Relaxed structures: MgLa2SiO6

Biaxial strain was applied to MgLa2SiO6 in the (0001) plane. Positive strain is tensile. The atoms and the rest of the lattice relaxed, so that the only stress is the imposed one.

MgLa2SiO6 (R-3), -1.2% biaxial strain in the (0001) plane, relaxed in HSE06 (VASP):
{"group": "R-3", "cell": {"a": 5.324, "c": 13.18}, "sites": [["La", "6c", 0, 0, 0.2497], ["Mg", "3a", 0, 0, 0], ["O", "18f", 0.0203, 0.4742, 0.2448], ["Si", "3b", 0, 0, 0.5]]}

MgLa2SiO6 (R-3), -1.2% biaxial strain in the (0001) plane, relaxed in PBEsol (VASP):
{"group": "R-3", "cell": {"a": 5.32, "c": 13.164}, "sites": [["La", "6c", 0, 0, 0.2496], ["Mg", "3a", 0, 0, 0], ["O", "18f", 0.0194, 0.4729, 0.2451], ["Si", "3b", 0, 0, 0.5]]}

MgLa2SiO6 (R-3), -1.2% biaxial strain in the (0001) plane, relaxed in r2SCAN (VASP):
{"group": "R-3", "cell": {"a": 5.331, "c": 13.219}, "sites": [["La", "6c", 0, 0, 0.2497], ["Mg", "3a", 0, 0, 0], ["O", "18f", 0.0196, 0.4788, 0.2449], ["Si", "3b", 0, 0, 0.5]]}

MgLa2SiO6 (R-3), -2.4% biaxial strain in the (0001) plane, relaxed in HSE06 (VASP):
{"group": "R-3", "cell": {"a": 5.26, "c": 13.279}, "sites": [["La", "6c", 0, 0, 0.249], ["Mg", "3a", 0, 0, 0], ["O", "18f", 0.0183, 0.4797, 0.2443], ["Si", "3b", 0, 0, 0.5]]}

MgLa2SiO6 (R-3), -2.4% biaxial strain in the (0001) plane, relaxed in PBEsol (VASP):
{"group": "R-3", "cell": {"a": 5.255, "c": 13.265}, "sites": [["La", "6c", 0, 0, 0.249], ["Mg", "3a", 0, 0, 0], ["O", "18f", 0.0173, 0.4784, 0.2446], ["Si", "3b", 0, 0, 0.5]]}

MgLa2SiO6 (R-3), -2.4% biaxial strain in the (0001) plane, relaxed in r2SCAN (VASP):
{"group": "R-3", "cell": {"a": 5.266, "c": 13.313}, "sites": [["La", "6c", 0, 0, 0.2491], ["Mg", "3a", 0, 0, 0], ["O", "18f", 0.0176, 0.4853, 0.2444], ["Si", "3b", 0, 0, 0.5]]}

MgLa2SiO6 (R-3), -3.6% biaxial strain in the (0001) plane, relaxed in HSE06 (VASP):
{"group": "R-3", "cell": {"a": 5.195, "c": 13.38}, "sites": [["La", "6c", 0, 0, 0.2483], ["Mg", "3a", 0, 0, 0], ["O", "18f", 0.0162, 0.4877, 0.2439], ["Si", "3b", 0, 0, 0.5]]}

MgLa2SiO6 (R-3), -3.6% biaxial strain in the (0001) plane, relaxed in PBEsol (VASP):
{"group": "R-3", "cell": {"a": 5.191, "c": 13.373}, "sites": [["La", "6c", 0, 0, 0.2516], ["Mg", "3b", 0, 0, 0.5], ["O", "18f", 0.0152, 0.5296, 0.7441], ["Si", "3a", 0, 0, 0]]}

MgLa2SiO6 (R-3), -3.6% biaxial strain in the (0001) plane, relaxed in r2SCAN (VASP):
{"group": "R-3", "cell": {"a": 5.201, "c": 13.412}, "sites": [["La", "6c", 0, 0, 0.2514], ["Mg", "3b", 0, 0, 0.5], ["O", "18f", 0.0157, 0.5209, 0.744], ["Si", "3a", 0, 0, 0]]}

MgLa2SiO6 (R-3), -3.6% biaxial strain in the (0001) plane, other dimensions held, relaxed in HSE06 (VASP):
{"group": "R-3", "cell": {"a": 5.195, "c": 13.09}, "sites": [["La", "6c", 0, 0, 0.2494], ["Mg", "3a", 0, 0, 0], ["O", "18f", 0.0171, 0.4881, 0.2447], ["Si", "3b", 0, 0, 0.5]]}

MgLa2SiO6 (R-3), -3.6% biaxial strain in the (0001) plane, other dimensions held, relaxed in PBEsol (VASP):
{"group": "R-3", "cell": {"a": 5.191, "c": 13.069}, "sites": [["La", "6c", 0, 0, 0.2506], ["Mg", "3b", 0, 0, 0.5], ["O", "18f", 0.0161, 0.5296, 0.745], ["Si", "3a", 0, 0, 0]]}

MgLa2SiO6 (R-3), -3.6% biaxial strain in the (0001) plane, other dimensions held, relaxed in r2SCAN (VASP):
{"group": "R-3", "cell": {"a": 5.201, "c": 13.133}, "sites": [["La", "6c", 0, 0, 0.2505], ["Mg", "3b", 0, 0, 0.5], ["O", "18f", 0.0164, 0.5214, 0.7448], ["Si", "3a", 0, 0, 0]]}
